Relaxed structures: SiC

A uniaxial stress strained SiC along [11-20]. Positive strain is tensile. The atoms and the rest of the lattice relaxed, so that the only stress is the imposed one.

SiC (P3m1), relaxed in AM05 (VASP):
{"group": "P3m1", "cell": {"a": 3.078, "c": 12.589}, "sites": [["C", "1a", 0, 0, 0.1499], ["C", "1a", 0, 0, 0.5508], ["C", "1b", "1/3", "2/3", 0.3504], ["C", "1b", "1/3", "2/3", 0.7504], ["C", "1c", "2/3", "1/3", 0.9502], ["Si", "1a", 0, 0, 0.4004], ["Si", "1a", 0, 0, 0.9999], ["Si", "1b", "1/3", "2/3", 0.2001], ["Si", "1b", "1/3", "2/3", 0.6004], ["Si", "1c", "2/3", "1/3", 0.8002]]}

SiC (P3m1), relaxed in HISS (our DFT code):
{"group": "P3m1", "cell": {"a": 3.059, "c": 12.507}, "sites": [["C", "1a", 0, 0, 0.15], ["C", "1a", 0, 0, 0.5508], ["C", "1b", "1/3", "2/3", 0.3505], ["C", "1b", "1/3", "2/3", 0.7504], ["C", "1c", "2/3", "1/3", 0.9502], ["Si", "1a", 0, 0, 0.4004], ["Si", "1a", 0, 0, 0], ["Si", "1b", "1/3", "2/3", 0.2001], ["Si", "1b", "1/3", "2/3", 0.6003], ["Si", "1c", "2/3", "1/3", 0.8002]]}

SiC (P3m1), -3% uniaxial strain along [11-20], relaxed in HSE06 (our DFT code):
{"group": "Cm", "cell": {"a": 5.356, "b": 2.981, "c": 12.597, "beta": 90.4}, "sites": [["C", "2a", 0.0015, 0, 0.8503], ["C", "2a", 0.1639, 0.5, 0.2499], ["C", "2a", 0.1708, 0.5, 0.6499], ["C", "2a", 0.3327, 0, 0.0501], ["C", "2a", 0.4949, 0.5, 0.4496], ["Si", "2a", 0.0018, 0, 0.9997], ["Si", "2a", 0.1641, 0.5, 0.3993], ["Si", "2a", 0.1707, 0.5, 0.7996], ["Si", "2a", 0.333, 0, 0.1995], ["Si", "2a", 0.4999, 0.5, 0.5993]]}

SiC (P3m1), -3% uniaxial strain along [11-20], relaxed in PBEsol (our DFT code):
{"group": "Cm", "cell": {"a": 5.367, "b": 2.986, "c": 12.624, "beta": 90.41}, "sites": [["C", "2a", 0.0016, 0, 0.8504], ["C", "2a", 0.1637, 0.5, 0.2499], ["C", "2a", 0.171, 0.5, 0.6499], ["C", "2a", 0.3326, 0, 0.0501], ["C", "2a", 0.4947, 0.5, 0.4496], ["Si", "2a", 0.0019, 0, 0.9997], ["Si", "2a", 0.1641, 0.5, 0.3992], ["Si", "2a", 0.1708, 0.5, 0.7996], ["Si", "2a", 0.333, 0, 0.1995], ["Si", "2a", 0.4999, 0.5, 0.5993]]}

SiC (P3m1), -3% uniaxial strain along [11-20], relaxed in r2SCAN (our DFT code):
{"group": "Cm", "cell": {"a": 5.363, "b": 2.986, "c": 12.619, "beta": 90.39}, "sites": [["C", "2a", 0.0015, 0, 0.8504], ["C", "2a", 0.1639, 0.5, 0.2499], ["C", "2a", 0.1707, 0.5, 0.6499], ["C", "2a", 0.3327, 0, 0.0501], ["C", "2a", 0.495, 0.5, 0.4495], ["Si", "2a", 0.0017, 0, 0.9998], ["Si", "2a", 0.1642, 0.5, 0.3993], ["Si", "2a", 0.1706, 0.5, 0.7997], ["Si", "2a", 0.333, 0, 0.1995], ["Si", "2a", 0.5, 0.5, 0.5993]]}

SiC (P3m1), -3% uniaxial strain along [11-20], relaxed in AM05 (VASP):
{"group": "Cm", "cell": {"a": 5.366, "b": 2.986, "c": 12.619, "beta": 90.42}, "sites": [["C", "2a", 0.0016, 0, 0.8504], ["C", "2a", 0.1637, 0.5, 0.2499], ["C", "2a", 0.171, 0.5, 0.6499], ["C", "2a", 0.3326, 0, 0.0501], ["C", "2a", 0.4946, 0.5, 0.4496], ["Si", "2a", 0.0019, 0, 0.9997], ["Si", "2a", 0.1641, 0.5, 0.3992], ["Si", "2a", 0.1709, 0.5, 0.7996], ["Si", "2a", 0.333, 0, 0.1995], ["Si", "2a", 0.4999, 0.5, 0.5993]]}

SiC (P3m1), -3% uniaxial strain along [11-20], relaxed in HISS (our DFT code):
{"group": "Cm", "cell": {"a": 5.33, "b": 2.967, "c": 12.535, "beta": 90.39}, "sites": [["C", "2a", 0.0015, 0, 0.8503], ["C", "2a", 0.1639, 0.5, 0.2499], ["C", "2a", 0.1707, 0.5, 0.6499], ["C", "2a", 0.3327, 0, 0.0501], ["C", "2a", 0.495, 0.5, 0.4496], ["Si", "2a", 0.0018, 0, 0.9997], ["Si", "2a", 0.1642, 0.5, 0.3994], ["Si", "2a", 0.1706, 0.5, 0.7996], ["Si", "2a", 0.333, 0, 0.1995], ["Si", "2a", 0.4999, 0.5, 0.5994]]}

SiC (P3m1), -1.5% uniaxial strain along [11-20], relaxed in HSE06 (our DFT code):
{"group": "Cm", "cell": {"a": 5.34, "b": 3.027, "c": 12.583, "beta": 90.2}, "sites": [["C", "2a", 0.0008, 0, 0.8502], ["C", "2a", 0.1653, 0.5, 0.2498], ["C", "2a", 0.1688, 0.5, 0.6497], ["C", "2a", 0.333, 0, 0.0499], ["C", "2a", 0.4974, 0.5, 0.4494], ["Si", "2a", 0.0009, 0, 0.9999], ["Si", "2a", 0.1654, 0.5, 0.3995], ["Si", "2a", 0.1687, 0.5, 0.7998], ["Si", "2a", 0.3331, 0, 0.1997], ["Si", "2a", 0.5, 0.5, 0.5995]]}

SiC (P3m1), -1.5% uniaxial strain along [11-20], relaxed in PBEsol (our DFT code):
{"group": "Cm", "cell": {"a": 5.35, "b": 3.032, "c": 12.609, "beta": 90.21}, "sites": [["C", "2a", 0.0008, 0, 0.8502], ["C", "2a", 0.1652, 0.5, 0.2498], ["C", "2a", 0.1688, 0.5, 0.6498], ["C", "2a", 0.333, 0, 0.0499], ["C", "2a", 0.4973, 0.5, 0.4494], ["Si", "2a", 0.0009, 0, 0.9999], ["Si", "2a", 0.1653, 0.5, 0.3994], ["Si", "2a", 0.1688, 0.5, 0.7998], ["Si", "2a", 0.3332, 0, 0.1997], ["Si", "2a", 0.5, 0.5, 0.5994]]}

SiC (P3m1), -1.5% uniaxial strain along [11-20], relaxed in r2SCAN (our DFT code):
{"group": "Cm", "cell": {"a": 5.348, "b": 3.032, "c": 12.606, "beta": 90.2}, "sites": [["C", "2a", 0.0008, 0, 0.8502], ["C", "2a", 0.1653, 0.5, 0.2497], ["C", "2a", 0.1687, 0.5, 0.6498], ["C", "2a", 0.333, 0, 0.0499], ["C", "2a", 0.4975, 0.5, 0.4494], ["Si", "2a", 0, 0, 0.5995], ["Si", "2a", 0.0009, 0, 0.9999], ["Si", "2a", 0.1654, 0.5, 0.3994], ["Si", "2a", 0.1686, 0.5, 0.7998], ["Si", "2a", 0.3331, 0, 0.1997]]}

SiC (P3m1), -1.5% uniaxial strain along [11-20], relaxed in AM05 (VASP):
{"group": "Cm", "cell": {"a": 5.349, "b": 3.032, "c": 12.605, "beta": 90.21}, "sites": [["C", "2a", 0.0008, 0, 0.8502], ["C", "2a", 0.1652, 0.5, 0.2498], ["C", "2a", 0.1689, 0.5, 0.6498], ["C", "2a", 0.333, 0, 0.0499], ["C", "2a", 0.4973, 0.5, 0.4494], ["Si", "2a", 0.001, 0, 0.9999], ["Si", "2a", 0.1653, 0.5, 0.3994], ["Si", "2a", 0.1688, 0.5, 0.7998], ["Si", "2a", 0.3332, 0, 0.1997], ["Si", "2a", 0.5, 0.5, 0.5994]]}

SiC (P3m1), -1.5% uniaxial strain along [11-20], relaxed in HISS (our DFT code):
{"group": "Cm", "cell": {"a": 5.314, "b": 3.013, "c": 12.521, "beta": 90.2}, "sites": [["C", "2a", 0.0008, 0, 0.8501], ["C", "2a", 0.1653, 0.5, 0.2498], ["C", "2a", 0.1687, 0.5, 0.6497], ["C", "2a", 0.333, 0, 0.0499], ["C", "2a", 0.4975, 0.5, 0.4494], ["Si", "2a", 0.0009, 0, 0.9999], ["Si", "2a", 0.1654, 0.5, 0.3995], ["Si", "2a", 0.1686, 0.5, 0.7998], ["Si", "2a", 0.3331, 0, 0.1997], ["Si", "2a", 0.5, 0.5, 0.5995]]}

SiC (P3m1), +1.5% uniaxial strain along [11-20], relaxed in HSE06 (our DFT code):
{"group": "Cm", "cell": {"a": 5.306, "b": 3.119, "c": 12.554, "beta": 90.21}, "sites": [["C", "2a", 0.0009, 0, 0.8499], ["C", "2a", 0.1664, 0.5, 0.0496], ["C", "2a", 0.332, 0, 0.2495], ["C", "2a", 0.3354, 0, 0.6494], ["C", "2a", 0.4974, 0.5, 0.4491], ["Si", "2a", 0.0001, 0, 0.5997], ["Si", "2a", 0.0009, 0, 0.0002], ["Si", "2a", 0.1664, 0.5, 0.2], ["Si", "2a", 0.3319, 0, 0.3997], ["Si", "2a", 0.3353, 0, 0.8001]]}

SiC (P3m1), +1.5% uniaxial strain along [11-20], relaxed in PBEsol (our DFT code):
{"group": "Cm", "cell": {"a": 5.314, "b": 3.125, "c": 12.577, "beta": 90.22}, "sites": [["C", "2a", 0.0009, 0, 0.85], ["C", "2a", 0.1664, 0.5, 0.0497], ["C", "2a", 0.3319, 0, 0.2495], ["C", "2a", 0.3355, 0, 0.6495], ["C", "2a", 0.4973, 0.5, 0.4491], ["Si", "2a", 0, 0, 0.5997], ["Si", "2a", 0.0009, 0, 0.0002], ["Si", "2a", 0.1664, 0.5, 0.2], ["Si", "2a", 0.3319, 0, 0.3997], ["Si", "2a", 0.3354, 0, 0.8001]]}

SiC (P3m1), +1.5% uniaxial strain along [11-20], relaxed in r2SCAN (our DFT code):
{"group": "Cm", "cell": {"a": 5.315, "b": 3.124, "c": 12.58, "beta": 90.2}, "sites": [["C", "2a", 0.0009, 0, 0.85], ["C", "2a", 0.1664, 0.5, 0.0497], ["C", "2a", 0.332, 0, 0.2495], ["C", "2a", 0.3354, 0, 0.6495], ["C", "2a", 0.4975, 0.5, 0.4491], ["Si", "2a", 0.0001, 0, 0.5997], ["Si", "2a", 0.0008, 0, 0.0002], ["Si", "2a", 0.1664, 0.5, 0.1999], ["Si", "2a", 0.3319, 0, 0.3997], ["Si", "2a", 0.3353, 0, 0.8001]]}

SiC (P3m1), +1.5% uniaxial strain along [11-20], relaxed in AM05 (VASP):
{"group": "Cm", "cell": {"a": 5.314, "b": 3.124, "c": 12.574, "beta": 90.22}, "sites": [["C", "2a", 0.0009, 0, 0.8499], ["C", "2a", 0.1664, 0.5, 0.0496], ["C", "2a", 0.3319, 0, 0.2495], ["C", "2a", 0.3355, 0, 0.6494], ["C", "2a", 0.4973, 0.5, 0.4491], ["Si", "2a", 0, 0, 0.5997], ["Si", "2a", 0.0009, 0, 0.0002], ["Si", "2a", 0.1664, 0.5, 0.2], ["Si", "2a", 0.3319, 0, 0.3997], ["Si", "2a", 0.3355, 0, 0.8001]]}

SiC (P3m1), +1.5% uniaxial strain along [11-20], relaxed in HISS (our DFT code):
{"group": "Cm", "cell": {"a": 5.281, "b": 3.105, "c": 12.493, "beta": 90.2}, "sites": [["C", "2a", 0.0009, 0, 0.8499], ["C", "2a", 0.1664, 0.5, 0.0496], ["C", "2a", 0.332, 0, 0.2495], ["C", "2a", 0.3354, 0, 0.6494], ["C", "2a", 0.4974, 0.5, 0.4491], ["Si", "2a", 0.0001, 0, 0.5998], ["Si", "2a", 0.0009, 0, 0.0002], ["Si", "2a", 0.1664, 0.5, 0.2], ["Si", "2a", 0.3319, 0, 0.3998], ["Si", "2a", 0.3353, 0, 0.8001]]}

SiC (P3m1), +3% uniaxial strain along [11-20], relaxed in HSE06 (our DFT code):
{"group": "Cm", "cell": {"a": 5.289, "b": 3.166, "c": 12.538, "beta": 90.42}, "sites": [["C", "2a", 0.0018, 0, 0.8498], ["C", "2a", 0.1662, 0.5, 0.0495], ["C", "2a", 0.3306, 0, 0.2493], ["C", "2a", 0.3375, 0, 0.6493], ["C", "2a", 0.4947, 0.5, 0.4489], ["Si", "2a", 0.0002, 0, 0.5999], ["Si", "2a", 0.0017, 0, 0.0003], ["Si", "2a", 0.1661, 0.5, 0.2001], ["Si", "2a", 0.3304, 0, 0.3999], ["Si", "2a", 0.3374, 0, 0.8002]]}

SiC (P3m1), +3% uniaxial strain along [11-20], relaxed in PBEsol (our DFT code):
{"group": "Cm", "cell": {"a": 5.296, "b": 3.171, "c": 12.561, "beta": 90.44}, "sites": [["C", "2a", 0.0019, 0, 0.8498], ["C", "2a", 0.1661, 0.5, 0.0495], ["C", "2a", 0.3305, 0, 0.2493], ["C", "2a", 0.3377, 0, 0.6493], ["C", "2a", 0.4945, 0.5, 0.4489], ["Si", "2a", 0.0001, 0, 0.5998], ["Si", "2a", 0.0018, 0, 0.0004], ["Si", "2a", 0.1661, 0.5, 0.2001], ["Si", "2a", 0.3303, 0, 0.3998], ["Si", "2a", 0.3376, 0, 0.8002]]}

SiC (P3m1), +3% uniaxial strain along [11-20], relaxed in r2SCAN (our DFT code):
{"group": "Cm", "cell": {"a": 5.299, "b": 3.17, "c": 12.565, "beta": 90.4}, "sites": [["C", "2a", 0.0018, 0, 0.8499], ["C", "2a", 0.1662, 0.5, 0.0496], ["C", "2a", 0.3307, 0, 0.2493], ["C", "2a", 0.3374, 0, 0.6494], ["C", "2a", 0.4949, 0.5, 0.4489], ["Si", "2a", 0.0002, 0, 0.5998], ["Si", "2a", 0.0016, 0, 0.0003], ["Si", "2a", 0.1661, 0.5, 0.2], ["Si", "2a", 0.3305, 0, 0.3997], ["Si", "2a", 0.3372, 0, 0.8002]]}

SiC (P3m1), +3% uniaxial strain along [11-20], relaxed in AM05 (VASP):
{"group": "Cm", "cell": {"a": 5.295, "b": 3.17, "c": 12.557, "beta": 90.44}, "sites": [["C", "2a", 0.0019, 0, 0.8498], ["C", "2a", 0.1661, 0.5, 0.0495], ["C", "2a", 0.3304, 0, 0.2493], ["C", "2a", 0.3378, 0, 0.6493], ["C", "2a", 0.4944, 0.5, 0.4489], ["Si", "2a", 0.0002, 0, 0.5999], ["Si", "2a", 0.0018, 0, 0.0004], ["Si", "2a", 0.1661, 0.5, 0.2001], ["Si", "2a", 0.3303, 0, 0.3998], ["Si", "2a", 0.3376, 0, 0.8002]]}

SiC (P3m1), +3% uniaxial strain along [11-20], relaxed in HISS (our DFT code):
{"group": "Cm", "cell": {"a": 5.264, "b": 3.151, "c": 12.478, "beta": 90.41}, "sites": [["C", "2a", 0.0018, 0, 0.8498], ["C", "2a", 0.1662, 0.5, 0.0495], ["C", "2a", 0.3306, 0, 0.2494], ["C", "2a", 0.3374, 0, 0.6493], ["C", "2a", 0.4949, 0.5, 0.4489], ["Si", "2a", 0.0002, 0, 0.5999], ["Si", "2a", 0.0017, 0, 0.0003], ["Si", "2a", 0.1661, 0.5, 0.2001], ["Si", "2a", 0.3305, 0, 0.3999], ["Si", "2a", 0.3373, 0, 0.8002]]}

SiC (P3m1), +3% uniaxial strain along [11-20], other dimensions held, relaxed in HSE06 (our DFT code):
{"group": "Cm", "cell": {"a": 5.323, "b": 3.166, "c": 12.569, "beta": 90.0}, "sites": [["C", "2a", 0.0015, 0, 0.1502], ["C", "2a", 0.1662, 0.5, 0.9505], ["C", "2a", 0.331, 0, 0.7507], ["C", "2a", 0.3366, 0, 0.3507], ["C", "2a", 0.4956, 0.5, 0.5511], ["Si", "2a", 0.0004, 0, 0.4001], ["Si", "2a", 0.0015, 0, 0.9997], ["Si", "2a", 0.1663, 0.5, 0.7999], ["Si", "2a", 0.3311, 0, 0.6001], ["Si", "2a", 0.3367, 0, 0.1998]]}

SiC (P3m1), +3% uniaxial strain along [11-20], other dimensions held, relaxed in PBEsol (our DFT code):
{"group": "Cm", "cell": {"a": 5.332, "b": 3.171, "c": 12.593, "beta": 90.0}, "sites": [["C", "2a", 0.0015, 0, 0.1502], ["C", "2a", 0.1661, 0.5, 0.9505], ["C", "2a", 0.3308, 0, 0.7507], ["C", "2a", 0.3367, 0, 0.3507], ["C", "2a", 0.4954, 0.5, 0.5511], ["Si", "2a", 0.0003, 0, 0.4002], ["Si", "2a", 0.0016, 0, 0.9996], ["Si", "2a", 0.1663, 0.5, 0.7999], ["Si", "2a", 0.331, 0, 0.6002], ["Si", "2a", 0.3369, 0, 0.1998]]}

SiC (P3m1), +3% uniaxial strain along [11-20], other dimensions held, relaxed in r2SCAN (our DFT code):
{"group": "Cm", "cell": {"a": 5.332, "b": 3.17, "c": 12.593, "beta": 90.0}, "sites": [["C", "2a", 0.0015, 0, 0.1501], ["C", "2a", 0.1662, 0.5, 0.9504], ["C", "2a", 0.331, 0, 0.7507], ["C", "2a", 0.3365, 0, 0.3506], ["C", "2a", 0.4957, 0.5, 0.5511], ["Si", "2a", 0.0004, 0, 0.4002], ["Si", "2a", 0.0014, 0, 0.9997], ["Si", "2a", 0.1662, 0.5, 0.8], ["Si", "2a", 0.3311, 0, 0.6002], ["Si", "2a", 0.3366, 0, 0.1998]]}

SiC (P3m1), +3% uniaxial strain along [11-20], other dimensions held, relaxed in AM05 (VASP):
{"group": "Cm", "cell": {"a": 5.331, "b": 3.17, "c": 12.589, "beta": 90.0}, "sites": [["C", "2a", 0.0015, 0, 0.1502], ["C", "2a", 0.1661, 0.5, 0.9505], ["C", "2a", 0.3308, 0, 0.7507], ["C", "2a", 0.3368, 0, 0.3507], ["C", "2a", 0.4954, 0.5, 0.5511], ["Si", "2a", 0.0004, 0, 0.4001], ["Si", "2a", 0.0016, 0, 0.9996], ["Si", "2a", 0.1663, 0.5, 0.7999], ["Si", "2a", 0.331, 0, 0.6001], ["Si", "2a", 0.3369, 0, 0.1998]]}

SiC (P3m1), +3% uniaxial strain along [11-20], other dimensions held, relaxed in HISS (our DFT code):
{"group": "Cm", "cell": {"a": 5.298, "b": 3.151, "c": 12.507, "beta": 90.0}, "sites": [["C", "2a", 0.0015, 0, 0.1502], ["C", "2a", 0.1662, 0.5, 0.9505], ["C", "2a", 0.331, 0, 0.7506], ["C", "2a", 0.3365, 0, 0.3507], ["C", "2a", 0.4957, 0.5, 0.5511], ["Si", "2a", 0.0003, 0, 0.4001], ["Si", "2a", 0.0015, 0, 0.9997], ["Si", "2a", 0.1663, 0.5, 0.7999], ["Si", "2a", 0.3311, 0, 0.6001], ["Si", "2a", 0.3367, 0, 0.1998]]}
